Relaxed structures: La2Pd4Ga3Si

In La2Pd4Ga3Si, every Ga atom was replaced by Al, In or Sn. Each began in the structure of La2Pd4Ga3Si, and the atoms and the lattice relaxed within its symmetry.

La2Pd4Ga3Si (P-4m2), relaxed in PBEsol (our DFT code):
{"group": "P-4m2", "cell": {"a": 4.358, "c": 9.904}, "sites": [["Ga", "1c", 0.5, 0.5, 0.5], ["Ga", "2g", 0, 0.5, 0.8725], ["La", "2g", 0, 0.5, 0.2541], ["Pd", "1a", 0, 0, 0], ["Pd", "1b", 0.5, 0.5, 0], ["Pd", "2g", 0, 0.5, 0.6205], ["Si", "1d", 0, 0, 0.5]]}

La2Pd4Ga3Si (P-4m2), relaxed in MS-PBEl (VASP):
{"group": "P-4m2", "cell": {"a": 4.38, "c": 9.998}, "sites": [["Ga", "1c", 0.5, 0.5, 0.5], ["Ga", "2g", 0, 0.5, 0.8727], ["La", "2g", 0, 0.5, 0.2549], ["Pd", "1a", 0, 0, 0], ["Pd", "1b", 0.5, 0.5, 0], ["Pd", "2g", 0, 0.5, 0.62], ["Si", "1d", 0, 0, 0.5]]}

La2Pd4Ga3Si (P-4m2), relaxed in r2SCAN+SOC (our DFT code):
{"group": "P-4m2", "cell": {"a": 4.399, "c": 9.972}, "sites": [["Ga", "1c", 0.5, 0.5, 0.5], ["Ga", "2g", 0, 0.5, 0.8743], ["La", "2g", 0, 0.5, 0.255], ["Pd", "1a", 0, 0, 0], ["Pd", "1b", 0.5, 0.5, 0], ["Pd", "2g", 0, 0.5, 0.6205], ["Si", "1d", 0, 0, 0.5]]}

La2Pd4Ga3Si (P-4m2), relaxed in HSE06 (our DFT code):
{"group": "P-4m2", "cell": {"a": 4.444, "c": 9.802}, "sites": [["Ga", "1c", 0.5, 0.5, 0.5], ["Ga", "2g", 0, 0.5, 0.8773], ["La", "2g", 0, 0.5, 0.254], ["Pd", "1a", 0, 0, 0], ["Pd", "1b", 0.5, 0.5, 0], ["Pd", "2g", 0, 0.5, 0.6194], ["Si", "1d", 0, 0, 0.5]]}

La2Pd4Ga3Si (P-4m2), relaxed in HISS (our DFT code):
{"group": "P-4m2", "cell": {"a": 4.461, "c": 9.696}, "sites": [["Ga", "1c", 0.5, 0.5, 0.5], ["Ga", "2g", 0, 0.5, 0.8799], ["La", "2g", 0, 0.5, 0.2537], ["Pd", "1a", 0, 0, 0], ["Pd", "1b", 0.5, 0.5, 0], ["Pd", "2g", 0, 0.5, 0.6192], ["Si", "1d", 0, 0, 0.5]]}

La2Pd4Al3Si (P-4m2), relaxed in PBEsol (our DFT code):
{"group": "P-4m2", "cell": {"a": 4.341, "c": 10.022}, "sites": [["Al", "1c", 0.5, 0.5, 0.5], ["Al", "2g", 0, 0.5, 0.8743], ["La", "2g", 0, 0.5, 0.2547], ["Pd", "1a", 0, 0, 0], ["Pd", "1b", 0.5, 0.5, 0], ["Pd", "2g", 0, 0.5, 0.6229], ["Si", "1d", 0, 0, 0.5]]}

La2Pd4Al3Si (P-4m2), relaxed in MS-PBEl (VASP):
{"group": "P-4m2", "cell": {"a": 4.376, "c": 10.068}, "sites": [["Al", "1c", 0.5, 0.5, 0.5], ["Al", "2g", 0, 0.5, 0.8754], ["La", "2g", 0, 0.5, 0.2548], ["Pd", "1a", 0, 0, 0], ["Pd", "1b", 0.5, 0.5, 0], ["Pd", "2g", 0, 0.5, 0.622], ["Si", "1d", 0, 0, 0.5]]}

La2Pd4Al3Si (P-4m2), relaxed in r2SCAN+SOC (our DFT code):
{"group": "P-4m2", "cell": {"a": 4.38, "c": 10.091}, "sites": [["Al", "1c", 0.5, 0.5, 0.5], ["Al", "2g", 0, 0.5, 0.8764], ["La", "2g", 0, 0.5, 0.2553], ["Pd", "1a", 0, 0, 0], ["Pd", "1b", 0.5, 0.5, 0], ["Pd", "2g", 0, 0.5, 0.6232], ["Si", "1d", 0, 0, 0.5]]}

La2Pd4Al3Si (P-4m2), relaxed in HISS (our DFT code):
{"group": "P-4m2", "cell": {"a": 4.427, "c": 9.855}, "sites": [["Al", "1c", 0.5, 0.5, 0.5], ["Al", "2g", 0, 0.5, 0.8805], ["La", "2g", 0, 0.5, 0.2547], ["Pd", "1a", 0, 0, 0], ["Pd", "1b", 0.5, 0.5, 0], ["Pd", "2g", 0, 0.5, 0.622], ["Si", "1d", 0, 0, 0.5]]}

La2Pd4In3Si (P-4m2), unstable to distortion according to a learned potential, relaxed in PBEsol (our DFT code):
{"group": "P-4m2", "cell": {"a": 4.561, "c": 10.223}, "sites": [["In", "1c", 0.5, 0.5, 0.5], ["In", "2g", 0, 0.5, 0.8692], ["La", "2g", 0, 0.5, 0.2528], ["Pd", "1a", 0, 0, 0], ["Pd", "1b", 0.5, 0.5, 0], ["Pd", "2g", 0, 0.5, 0.6141], ["Si", "1d", 0, 0, 0.5]]}

La2Pd4In3Si (P-4m2), unstable to distortion according to a learned potential, relaxed in MS-PBEl (VASP):
{"group": "P-4m2", "cell": {"a": 4.59, "c": 10.335}, "sites": [["In", "1c", 0.5, 0.5, 0.5], ["In", "2g", 0, 0.5, 0.8693], ["La", "2g", 0, 0.5, 0.2538], ["Pd", "1a", 0, 0, 0], ["Pd", "1b", 0.5, 0.5, 0], ["Pd", "2g", 0, 0.5, 0.6139], ["Si", "1d", 0, 0, 0.5]]}

La2Pd4In3Si (P-4m2), unstable to distortion according to a learned potential, relaxed in r2SCAN+SOC (our DFT code):
{"group": "P-4m2", "cell": {"a": 4.597, "c": 10.328}, "sites": [["In", "1c", 0.5, 0.5, 0.5], ["In", "2g", 0, 0.5, 0.8706], ["La", "2g", 0, 0.5, 0.2543], ["Pd", "1a", 0, 0, 0], ["Pd", "1b", 0.5, 0.5, 0], ["Pd", "2g", 0, 0.5, 0.615], ["Si", "1d", 0, 0, 0.5]]}

La2Pd4In3Si (P-4m2), unstable to distortion according to a learned potential, relaxed in HISS (our DFT code):
{"group": "P-4m2", "cell": {"a": 4.682, "c": 9.941}, "sites": [["In", "1c", 0.5, 0.5, 0.5], ["In", "2g", 0, 0.5, 0.875], ["La", "2g", 0, 0.5, 0.2499], ["Pd", "1a", 0, 0, 0], ["Pd", "1b", 0.5, 0.5, 0], ["Pd", "2g", 0, 0.5, 0.6101], ["Si", "1d", 0, 0, 0.5]]}

La2Pd4Sn3Si (P-4m2), relaxed in PBEsol (our DFT code):
{"group": "P-4m2", "cell": {"a": 4.503, "c": 10.429}, "sites": [["La", "2g", 0, 0.5, 0.2576], ["Pd", "1a", 0, 0, 0], ["Pd", "1b", 0.5, 0.5, 0], ["Pd", "2g", 0, 0.5, 0.6168], ["Si", "1d", 0, 0, 0.5], ["Sn", "1c", 0.5, 0.5, 0.5], ["Sn", "2g", 0, 0.5, 0.8673]]}

La2Pd4Sn3Si (P-4m2), relaxed in MS-PBEl (VASP):
{"group": "P-4m2", "cell": {"a": 4.525, "c": 10.499}, "sites": [["La", "2g", 0, 0.5, 0.2576], ["Pd", "1a", 0, 0, 0], ["Pd", "1b", 0.5, 0.5, 0], ["Pd", "2g", 0, 0.5, 0.6169], ["Si", "1d", 0, 0, 0.5], ["Sn", "1c", 0.5, 0.5, 0.5], ["Sn", "2g", 0, 0.5, 0.8682]]}

La2Pd4Sn3Si (P-4m2), relaxed in r2SCAN+SOC (our DFT code):
{"group": "P-4m2", "cell": {"a": 4.539, "c": 10.543}, "sites": [["La", "2g", 0, 0.5, 0.2576], ["Pd", "1a", 0, 0, 0], ["Pd", "1b", 0.5, 0.5, 0], ["Pd", "2g", 0, 0.5, 0.617], ["Si", "1d", 0, 0, 0.5], ["Sn", "1c", 0.5, 0.5, 0.5], ["Sn", "2g", 0, 0.5, 0.8683]]}

La2Pd4Sn3Si (P-4m2), relaxed in HSE06 (our DFT code):
{"group": "P-4m2", "cell": {"a": 4.539, "c": 10.484}, "sites": [["La", "2g", 0, 0.5, 0.2582], ["Pd", "1a", 0, 0, 0], ["Pd", "1b", 0.5, 0.5, 0], ["Pd", "2g", 0, 0.5, 0.6162], ["Si", "1d", 0, 0, 0.5], ["Sn", "1c", 0.5, 0.5, 0.5], ["Sn", "2g", 0, 0.5, 0.8688]]}

La2Pd4Sn3Si (P-4m2), relaxed in HISS (our DFT code):
{"group": "P-4m2", "cell": {"a": 4.532, "c": 10.467}, "sites": [["La", "2g", 0, 0.5, 0.2582], ["Pd", "1a", 0, 0, 0], ["Pd", "1b", 0.5, 0.5, 0], ["Pd", "2g", 0, 0.5, 0.616], ["Si", "1d", 0, 0, 0.5], ["Sn", "1c", 0.5, 0.5, 0.5], ["Sn", "2g", 0, 0.5, 0.8692]]}

La2Pd4Al3Si (P-4m2), held on the lattice of La2Pd4Ga3Si, relaxed in r2SCAN (our DFT code):
{"group": "P-4m2", "cell": {"a": 4.408, "c": 9.939}, "sites": [["Al", "1c", 0.5, 0.5, 0.5], ["Al", "2g", 0, 0.5, 0.8777], ["La", "2g", 0, 0.5, 0.2538], ["Pd", "1a", 0, 0, 0], ["Pd", "1b", 0.5, 0.5, 0], ["Pd", "2g", 0, 0.5, 0.6224], ["Si", "1d", 0, 0, 0.5]]}

La2Pd4Al3Si (P-4m2), held on the lattice of La2Pd4Ga3Si, relaxed in PBEsol (our DFT code):
{"group": "P-4m2", "cell": {"a": 4.358, "c": 9.904}, "sites": [["Al", "1c", 0.5, 0.5, 0.5], ["Al", "2g", 0, 0.5, 0.875], ["La", "2g", 0, 0.5, 0.2537], ["Pd", "1a", 0, 0, 0], ["Pd", "1b", 0.5, 0.5, 0], ["Pd", "2g", 0, 0.5, 0.6222], ["Si", "1d", 0, 0, 0.5]]}

La2Pd4Al3Si (P-4m2), held on the lattice of La2Pd4Ga3Si, relaxed in MS-PBEl (VASP):
{"group": "P-4m2", "cell": {"a": 4.379, "c": 10.0}, "sites": [["Al", "1c", 0.5, 0.5, 0.5], ["Al", "2g", 0, 0.5, 0.8757], ["La", "2g", 0, 0.5, 0.2543], ["Pd", "1a", 0, 0, 0], ["Pd", "1b", 0.5, 0.5, 0], ["Pd", "2g", 0, 0.5, 0.6218], ["Si", "1d", 0, 0, 0.5]]}

La2Pd4Al3Si (P-4m2), held on the lattice of La2Pd4Ga3Si, relaxed in r2SCAN+SOC (our DFT code):
{"group": "P-4m2", "cell": {"a": 4.399, "c": 9.971}, "sites": [["Al", "1c", 0.5, 0.5, 0.5], ["Al", "2g", 0, 0.5, 0.8772], ["La", "2g", 0, 0.5, 0.2543], ["Pd", "1a", 0, 0, 0], ["Pd", "1b", 0.5, 0.5, 0], ["Pd", "2g", 0, 0.5, 0.6226], ["Si", "1d", 0, 0, 0.5]]}

La2Pd4Al3Si (P-4m2), held on the lattice of La2Pd4Ga3Si, relaxed in HISS (our DFT code):
{"group": "P-4m2", "cell": {"a": 4.461, "c": 9.696}, "sites": [["Al", "1c", 0.5, 0.5, 0.5], ["Al", "2g", 0, 0.5, 0.882], ["La", "2g", 0, 0.5, 0.2528], ["Pd", "1a", 0, 0, 0], ["Pd", "1b", 0.5, 0.5, 0], ["Pd", "2g", 0, 0.5, 0.6213], ["Si", "1d", 0, 0, 0.5]]}
